Relaxed structures: FeSn2

The amount of Nb in FeSn2 was varied, by putting it in place of one Fe atom in cells of 24 and 12 atoms. In each cell the atoms and the lattice relaxed.

FeSn2 (I4/mcm), spin-polarized, not the ground state, relaxed in optB86b-vdW (VASP):
{"group": "I4/mcm", "cell": {"a": 6.493, "c": 5.298}, "sites": [["Fe", "4a", 0, 0, 0.25], ["Sn", "8h", 0.1625, 0.3375, 0.5]]}

FeSn2 (I4/mcm), spin-polarized, not the ground state, relaxed in HSE06 (our DFT code):
{"group": "I4/mcm", "cell": {"a": 6.72, "c": 5.387}, "sites": [["Fe", "4a", 0, 0, 0.25], ["Sn", "8h", 0.1609, 0.3391, 0.5]]}

FeSn2 (I4/mcm), spin-polarized, not the ground state, relaxed in HSE12s (our DFT code) (doubtful):
{"group": "I4/mcm", "cell": {"a": 6.803, "c": 5.458}, "sites": [["Fe", "4a", 0, 0, 0.25], ["Sn", "8h", 0.1604, 0.3396, 0.5]]}

Nb substituting for Fe in FeSn2 (I4/mcm), 12.5% Nb, spin-polarized, not the ground state, relaxed in r2SCAN (our DFT code):
{"group": "I422", "cell": {"a": 9.459, "c": 10.649}, "sites": [["Fe", "2b", 0, 0, 0.5], ["Fe", "4c", 0, 0.5, 0], ["Fe", "4d", 0, 0.5, 0.25], ["Fe", "4e", 0, 0, 0.2594], ["Nb", "2a", 0, 0, 0], ["Sn", "16k", 0.0887, 0.2504, 0.3763], ["Sn", "16k", 0.0897, 0.2554, 0.8732]]}

Nb substituting for Fe in FeSn2 (I4/mcm), 12.5% Nb, spin-polarized, not the ground state, relaxed in PBEsol (our DFT code):
{"group": "I422", "cell": {"a": 9.216, "c": 10.532}, "sites": [["Fe", "2b", 0, 0, 0.5], ["Fe", "4c", 0, 0.5, 0], ["Fe", "4d", 0, 0.5, 0.25], ["Fe", "4e", 0, 0, 0.2535], ["Nb", "2a", 0, 0, 0], ["Sn", "16k", 0.0877, 0.2492, 0.3748], ["Sn", "16k", 0.0894, 0.2573, 0.8721]]}

Nb substituting for Fe in FeSn2 (I4/mcm), 12.5% Nb, spin-polarized, not the ground state, relaxed in r2SCAN+rVV10 (our DFT code):
{"group": "I422", "cell": {"a": 9.405, "c": 10.6}, "sites": [["Fe", "2b", 0, 0, 0.5], ["Fe", "4c", 0, 0.5, 0], ["Fe", "4d", 0, 0.5, 0.25], ["Fe", "4e", 0, 0, 0.2592], ["Nb", "2a", 0, 0, 0], ["Sn", "16k", 0.0887, 0.2505, 0.3762], ["Sn", "16k", 0.0898, 0.2555, 0.8729]]}

Nb substituting for Fe in FeSn2 (I4/mcm), 25% Nb, spin-polarized, not the ground state, relaxed in r2SCAN (our DFT code):
{"group": "P422", "cell": {"a": 6.721, "c": 5.378}, "sites": [["Fe", "1a", 0, 0, 0], ["Fe", "1c", 0.5, 0.5, 0], ["Fe", "1d", 0.5, 0.5, 0.5], ["Nb", "1b", 0, 0, 0.5], ["Sn", "8p", 0.1655, 0.3459, 0.7514]]}

Nb substituting for Fe in FeSn2 (I4/mcm), 25% Nb, spin-polarized, not the ground state, relaxed in PBEsol (our DFT code):
{"group": "P422", "cell": {"a": 6.571, "c": 5.307}, "sites": [["Fe", "1a", 0, 0, 0], ["Fe", "1c", 0.5, 0.5, 0], ["Fe", "1d", 0.5, 0.5, 0.5], ["Nb", "1b", 0, 0, 0.5], ["Sn", "8p", 0.1673, 0.3459, 0.7562]]}

Nb substituting for Fe in FeSn2 (I4/mcm), 25% Nb, spin-polarized, not the ground state, relaxed in optB86b-vdW (VASP):
{"group": "P422", "cell": {"a": 6.626, "c": 5.354}, "sites": [["Fe", "1a", 0, 0, 0], ["Fe", "1c", 0.5, 0.5, 0], ["Fe", "1d", 0.5, 0.5, 0.5], ["Nb", "1b", 0, 0, 0.5], ["Sn", "8p", 0.167, 0.346, 0.7558]]}

Nb substituting for Fe in FeSn2 (I4/mcm), 25% Nb, spin-polarized, not the ground state, relaxed in r2SCAN+rVV10 (our DFT code):
{"group": "P422", "cell": {"a": 6.683, "c": 5.354}, "sites": [["Fe", "1a", 0, 0, 0], ["Fe", "1c", 0.5, 0.5, 0], ["Fe", "1d", 0.5, 0.5, 0.5], ["Nb", "1b", 0, 0, 0.5], ["Sn", "8p", 0.1655, 0.3461, 0.7521]]}

Nb substituting for Fe in FeSn2 (I4/mcm), 25% Nb, spin-polarized, not the ground state, relaxed in HSE06 (our DFT code):
{"group": "P422", "cell": {"a": 6.751, "c": 5.47}, "sites": [["Fe", "1a", 0, 0, 0], ["Fe", "1c", 0.5, 0.5, 0], ["Fe", "1d", 0.5, 0.5, 0.5], ["Nb", "1b", 0, 0, 0.5], ["Sn", "8p", 0.1604, 0.3441, 0.749]]}

Nb substituting for Fe in FeSn2 (I4/mcm), 25% Nb, spin-polarized, not the ground state, relaxed in HSE12s (our DFT code) (doubtful):
{"group": "P422", "cell": {"a": 6.792, "c": 5.58}, "sites": [["Fe", "1a", 0, 0, 0], ["Fe", "1c", 0.5, 0.5, 0], ["Fe", "1d", 0.5, 0.5, 0.5], ["Nb", "1b", 0, 0, 0.5], ["Sn", "8p", 0.1551, 0.3418, 0.7422]]}
